LaPb3S4 (Pm-3m)

LaPb3S4 was built from LaS (Fm-3m) by replacing 75% of the La by Pb in an ordered pattern.

VASP relaxed the cell in PBEsol, with PBE PAW potentials (S, La, Pb_d), a 450 eV cutoff, Gaussian smearing of 0.1 eV. A copy was also relaxed with the machine-learned potential PET-OMAD-S.

Computing times, on virtual CPUs of a shared Intel Xeon server
Method | k-points | One run
PBEsol (VASP) | 7×7×7 | 94 s on 1 CPU
PET-OMAD-S | n/a | under 1 s on 1 CPU
One run is the wall time to compute the 8-atom cell from scratch, at fixed geometry with those k-points, plus any analysis of its bands, orbitals and charges, which differs between methods.

The formation energy's elemental references include the S8 molecule. The thermal expansion is from quasi-harmonic theory to first order, for the perfect crystal. Against 85 measured crystals, PBEsol's mean coefficient was typically 8% off in insulators and 12% in metals, mostly too low, and one time in ten a quarter off or more. The phonons were computed in supercells, with k-meshes of their own and a smearing of 0.3 eV. The learned potential's expansion is only a rough guide: typically 10% off PBEsol's, and at times a third or more. A metal's electrons add a small part, which the learned potential leaves out. The heat capacity is that of harmonic phonons and any free electrons at the static lattice, with the work of expansion. Against 97 measured crystals, PBEsol's heat capacity was typically 1.5% off, and one time in ten 5% or more.

data_LaPb3S4
_symmetry_space_group_name_H-M 'Pm-3m'
_symmetry_Int_Tables_number 221
_cell_length_a 5.909
_cell_length_b 5.909
_cell_length_c 5.909
_cell_angle_alpha 90
_cell_angle_beta 90
_cell_angle_gamma 90
loop_
_atom_site_label
_atom_site_fract_x
_atom_site_fract_y
_atom_site_fract_z
S1 0 0.5 0.5
S2 0 0 0
Pb1 0 0 0.5
La1 0.5 0.5 0.5

Property | Method and value
Formation energy (eV/atom) | PBEsol gives −0.924, PET-OMAD-S gives −0.939
Volume per atom (Å³) | PBEsol gives 25.79, PET-OMAD-S gives 25.69
Mean linear thermal expansion coefficient at 300 K (10⁻⁶/K) | PBEsol gives 16.7, PET-OMAD-S gives 18.0
Heat capacity at constant pressure at 300 K (J/(K·mol of atoms)) | PBEsol gives 25.2, PET-OMAD-S gives 24.9

It has no band gap in PBEsol, and the states at the Fermi level are mainly Pb p, La d and La f.

At 0 K, PBEsol finds no imaginary vibration at the zone centre. Its PBEsol energy of mixing from LaS and PbS in the Fm-3m structure is +51 meV/atom.